Relaxed structures: Ba2PtH6

In Ba2PtH6, every Pt atom was replaced by Cu or Pd. Each began in the structure of Ba2PtH6, and the atoms and the lattice relaxed within its symmetry.

Ba2PtH6 (Cmce), relaxed in PBEsol (VASP):
{"group": "Cmce", "cell": {"a": 14.434, "b": 5.888, "c": 5.889}, "sites": [["Ba", "8d", 0.1409, 0, 0.5], ["H", "8d", 0.1153, 0, 0], ["H", "8e", 0.25, 0.2499, 0.75], ["H", "8f", 0, 0.2022, 0.2023], ["Pt", "4a", 0, 0, 0]]}

Ba2CuH6 (Cmce), relaxed in PBEsol (VASP):
{"group": "Cmce", "cell": {"a": 14.604, "b": 5.686, "c": 5.69}, "sites": [["Ba", "8d", 0.1408, 0, 0.5], ["Cu", "4a", 0, 0, 0], ["H", "8d", 0.1088, 0, 0], ["H", "8e", 0.25, 0.25, 0.25], ["H", "8f", 0, 0.2137, 0.2132]]}
